Relaxed structures: Pt4S3Se3Te2

Shear strain was applied to Pt4S3Se3Te2 between [100] and [010]. The strain is the decrease of the right angle between them, in hundredths of a radian. Indices refer to the conventional cell of the ordered crystal (Cm). Only the atoms relaxed in the strained cells.

Pt4S3Se3Te2 (Cm), relaxed in r2SCAN+D3(BJ) (VASP):
{"group": "Cm", "cell": {"a": 21.676, "b": 3.74, "c": 6.466, "beta": 106.8}, "sites": [["Pt", "2a", 0.002, 0.5, 0.501], ["Pt", "2a", 0.0033, 0, 0.008], ["Pt", "2a", 0.2479, 0.5, 0.7458], ["Pt", "2a", 0.2486, 0, 0.2462], ["S", "2a", 0.0564, 0.5, 0.8867], ["S", "2a", 0.0594, 0, 0.398], ["S", "2a", 0.4487, 0, 0.1172], ["Se", "2a", 0.1872, 0, 0.8558], ["Se", "2a", 0.3089, 0, 0.6377], ["Se", "2a", 0.4403, 0.5, 0.612], ["Te", "2a", 0.1742, 0.5, 0.3385], ["Te", "2a", 0.3231, 0.5, 0.153]]}

Pt4S3Se3Te2 (Cm), relaxed in rev-vdW-DF2 (VASP):
{"group": "Cm", "cell": {"a": 20.969, "b": 3.782, "c": 6.546, "beta": 107.5}, "sites": [["Pt", "2a", 0.002, 0.5, 0.5021], ["Pt", "2a", 0.0028, 0, 0.0089], ["Pt", "2a", 0.2482, 0.5, 0.7451], ["Pt", "2a", 0.2489, 0, 0.2452], ["S", "2a", 0.0581, 0.5, 0.8895], ["S", "2a", 0.0615, 0, 0.4001], ["S", "2a", 0.4462, 0, 0.117], ["Se", "2a", 0.1847, 0, 0.8526], ["Se", "2a", 0.3118, 0, 0.6389], ["Se", "2a", 0.4378, 0.5, 0.6103], ["Te", "2a", 0.1718, 0.5, 0.3362], ["Te", "2a", 0.3262, 0.5, 0.154]]}

Pt4S3Se3Te2 (Cm), +1.8% shear strain between [100] and [010], relaxed in r2SCAN+D3(BJ) (VASP):
12
Lattice="-0.0352 -3.7402 -0.0005 -1.9554 -0.0176 6.1634 -10.819 1.7768 -0.1522" pbc="T T T"
Pt -10.801 -1.962 -0.104
S -1.361 -1.864 0.705
Te -4.132 -0.066 0.891
Pt -5.946 -1.925 1.442
Te -7.72 -0.045 1.989
S -10.346 -1.972 2.317
Pt -11.775 -0.098 2.934
Se -2.491 0.004 3.752
Se -5.406 -1.941 3.874
Pt -6.921 -0.062 4.522
Se -8.469 -1.923 5.181
S -11.349 -0.116 5.328

Pt4S3Se3Te2 (Cm), +1.8% shear strain between [100] and [010], relaxed in rev-vdW-DF2 (VASP):
12
Lattice="-0.0341 -3.7823 0 -1.9739 -0.0178 6.2412 -10.4672 1.7968 -0.01" pbc="T T T"
Pt -10.459 -1.985 0.045
S -1.375 -1.888 0.729
Te -3.949 -0.065 0.958
Pt -5.766 -1.946 1.525
Te -7.546 -0.046 2.092
S -10.001 -1.994 2.488
Pt -11.433 -0.1 3.124
Se -2.509 0.001 3.808
Se -5.225 -1.961 3.984
Pt -6.751 -0.061 4.645
Se -8.311 -1.943 5.315
S -11.022 -0.118 5.542

Pt4S3Se3Te2 (Cm), +3.6% shear strain between [100] and [010], relaxed in r2SCAN+D3(BJ) (VASP):
12
Lattice="-0.0704 -3.7402 -0.001 -1.9554 -0.0352 6.1634 -10.8014 1.6836 -0.152" pbc="T T T"
Pt -10.817 -2.051 -0.105
S -1.376 -1.855 0.704
Te -4.134 -0.135 0.891
Pt -5.965 -1.982 1.442
Te -7.72 -0.09 1.989
S -10.364 -2.074 2.317
Pt -11.774 -0.194 2.934
Se -2.489 0.011 3.751
Se -5.425 -2.015 3.874
Pt -6.922 -0.126 4.522
Se -8.487 -1.976 5.181
S -11.348 -0.232 5.328

Pt4S3Se3Te2 (Cm), +3.6% shear strain between [100] and [010], relaxed in rev-vdW-DF2 (VASP):
12
Lattice="-0.0681 -3.7823 -0.0001 -1.9739 -0.0356 6.2412 -10.4501 1.7025 -0.01" pbc="T T T"
Pt -10.475 -2.079 0.045
S -1.39 -1.885 0.729
Te -3.951 -0.13 0.958
Pt -5.784 -2.001 1.526
Te -7.545 -0.091 2.093
S -10.019 -2.097 2.487
Pt -11.432 -0.2 3.124
Se -2.507 0.003 3.807
Se -5.244 -2.031 3.984
Pt -6.752 -0.123 4.646
Se -8.329 -1.996 5.316
S -11.021 -0.235 5.542

Pt4S3Se3Te2 (Cm), +5.4% shear strain between [100] and [010], relaxed in r2SCAN+D3(BJ) (VASP):
12
Lattice="-0.1056 -3.7402 -0.0015 -1.9554 -0.0528 6.1634 -10.7838 1.5903 -0.1517" pbc="T T T"
Pt -10.821 -2.131 -0.106
S -1.378 -1.837 0.703
Te -4.149 -0.214 0.893
Pt -5.997 -2.05 1.442
Te -7.731 -0.146 1.99
S -10.369 -2.166 2.315
Pt -11.759 -0.28 2.934
Se -2.474 0.028 3.75
Se -5.459 -2.098 3.874
Pt -6.937 -0.2 4.523
Se -8.517 -2.04 5.182
S -11.336 -0.337 5.328

Pt4S3Se3Te2 (Cm), +5.4% shear strain between [100] and [010], relaxed in rev-vdW-DF2 (VASP):
12
Lattice="-0.1022 -3.7823 -0.0001 -1.9739 -0.0534 6.2412 -10.4331 1.6082 -0.01" pbc="T T T"
Pt -10.49 -2.171 0.043
S -1.403 -1.879 0.728
Te -3.955 -0.197 0.959
Pt -5.803 -2.058 1.526
Te -7.545 -0.137 2.094
S -10.037 -2.198 2.486
Pt -11.43 -0.298 3.123
Se -2.504 0.006 3.807
Se -5.265 -2.103 3.985
Pt -6.754 -0.185 4.647
Se -8.347 -2.049 5.317
S -11.02 -0.351 5.541
